Tetragonal Ti3WRu4 from first principles

Ti3WRu4 was derived from Ti3TaRu4 (P4/mmm; itself made from TiRu by substitution) by replacing Ta by W.

The geometry is from r2SCAN (our DFT code, 500 eV cutoff) under symmetry constraints. Single-point runs followed with the hybrid HSE06 (our DFT code). Values from PBEsol (our DFT code) and the machine-learned potential PET-OMat-S follow a separate relaxation.

Computing times, on virtual CPUs of a shared Intel Xeon server
Method | k-points | One run
r2SCAN (our DFT code) | 11×11×3 | 41 s on 1 CPU
r2SCAN (VASP) | 11×11×3 | not given
PBEsol (our DFT code) | 11×11×3 | 47 s on 1 CPU
r2SCAN+SOC (our DFT code) | 11×11×3 | 78 s on 2 CPUs
HSE06 (our DFT code) | 9×9×3 | 63 s on 4 CPUs
HISS (our DFT code) | 9×9×3 | 70 s on 4 CPUs
PET-OMat-S | n/a | under 1 s on 1 CPU
One run is the wall time to compute the 8-atom cell from scratch, at fixed geometry with those k-points, plus any analysis of its bands, orbitals and charges, which differs between methods.

A machine-learned potential finds that this structure, once disturbed, distorts and gains at least 8 meV per atom. HSE06 tends to make a metal's bands too wide and its moments too large, so a GGA is often nearer to measurement. The density of states is a broadened average over interpolated bands, and can be 20% or more from the value at the Fermi level itself.

data_Ti3WRu4
_symmetry_space_group_name_H-M 'P4/mmm'
_symmetry_Int_Tables_number 123
_cell_length_a 3.038
_cell_length_b 3.038
_cell_length_c 12.537
_cell_angle_alpha 90
_cell_angle_beta 90
_cell_angle_gamma 90
loop_
_atom_site_label
_atom_site_fract_x
_atom_site_fract_y
_atom_site_fract_z
Ti1 0 0 0.255
Ti2 0 0 0.5
Ru1 0.5 0.5 0.1342
Ru2 0.5 0.5 0.377
W1 0 0 0

At 0 K, PBEsol finds no imaginary vibration at the zone centre, though PET-OMat-S finds it unstable, with imaginary vibration in a supercell of 32 atoms (down to 81i cm⁻¹).

Property | r2SCAN | HSE06 | PBEsol | PET-OMat-S
Formation energy (eV/atom) | −0.565 | n/a | −0.501 | −0.499
Volume per atom (Å³) | 14.46 | n/a | 14.21 | 14.69
Bulk modulus (GPa) | n/a | n/a | n/a | 228
Density of states at E_F (states/eV per atom) | 0.52 | 0.35 | 0.58 | n/a
Highest phonon at Γ (cm⁻¹) | n/a | n/a | 350 | 348

It has no band gap in r2SCAN, and the states at the Fermi level are mainly Ru d, Ti d and W d. It has none in HSE06 or HISS either.